Relaxed structures: TaTi2Al6

Hydrostatic pressure was applied to TaTi2Al6. The atoms and the lattice relaxed at each pressure.

TaTi2Al6 (C222), unstable to distortion according to a learned potential, relaxed in AM05 (VASP):
{"group": "C222", "cell": {"a": 4.974, "b": 8.535, "c": 6.967}, "sites": [["Al", "4h", 0, 0.172, 0.5], ["Al", "8l", 0.2325, 0.4102, 0.8341], ["Ta", "2c", 0, 0.5, 0.5], ["Ti", "4k", 0.25, 0.25, 0.1694]]}

TaTi2Al6 (C222), at 5 GPa, relaxed in r2SCAN (VASP):
{"group": "C222", "cell": {"a": 4.938, "b": 8.424, "c": 6.898}, "sites": [["Al", "4h", 0, 0.1703, 0.5], ["Al", "8l", 0.2345, 0.4104, 0.8341], ["Ta", "2c", 0, 0.5, 0.5], ["Ti", "4k", 0.25, 0.25, 0.1699]]}

TaTi2Al6 (C222), at 5 GPa, relaxed in PBEsol (GPAW):
{"group": "C222", "cell": {"a": 4.907, "b": 8.426, "c": 6.896}, "sites": [["Al", "4h", 0, 0.1713, 0.5], ["Al", "8l", 0.2345, 0.4105, 0.8348], ["Ta", "2c", 0, 0.5, 0.5], ["Ti", "4k", 0.25, 0.25, 0.1695]]}

TaTi2Al6 (C222), at 10 GPa, relaxed in r2SCAN (VASP):
{"group": "C222", "cell": {"a": 4.866, "b": 8.326, "c": 6.837}, "sites": [["Al", "4h", 0, 0.1699, 0.5], ["Al", "8l", 0.237, 0.4109, 0.8346], ["Ta", "2c", 0, 0.5, 0.5], ["Ti", "4k", 0.25, 0.25, 0.1698]]}

TaTi2Al6 (C222), at 10 GPa, relaxed in PBEsol (GPAW):
{"group": "C222", "cell": {"a": 4.833, "b": 8.33, "c": 6.834}, "sites": [["Al", "4h", 0, 0.1709, 0.5], ["Al", "8l", 0.2368, 0.4111, 0.8354], ["Ta", "2c", 0, 0.5, 0.5], ["Ti", "4k", 0.25, 0.25, 0.1694]]}

TaTi2Al6 (C222), at 20 GPa, relaxed in r2SCAN (VASP):
{"group": "C222", "cell": {"a": 4.738, "b": 8.185, "c": 6.732}, "sites": [["Al", "4h", 0, 0.1698, 0.5], ["Al", "8l", 0.2403, 0.4118, 0.8355], ["Ta", "2c", 0, 0.5, 0.5], ["Ti", "4k", 0.25, 0.25, 0.1691]]}

TaTi2Al6 (C222), at 20 GPa, relaxed in PBEsol (GPAW):
{"group": "C222", "cell": {"a": 4.699, "b": 8.199, "c": 6.728}, "sites": [["Al", "4h", 0, 0.1707, 0.5], ["Al", "8l", 0.2402, 0.4122, 0.8365], ["Ta", "2c", 0, 0.5, 0.5], ["Ti", "4k", 0.25, 0.25, 0.1689]]}

TaTi2Al6 (C222), at 20 GPa, relaxed in AM05 (VASP):
{"group": "C222", "cell": {"a": 4.674, "b": 8.209, "c": 6.727}, "sites": [["Al", "4h", 0, 0.1709, 0.5], ["Al", "8l", 0.2407, 0.4125, 0.8366], ["Ta", "2c", 0, 0.5, 0.5], ["Ti", "4k", 0.25, 0.25, 0.1684]]}
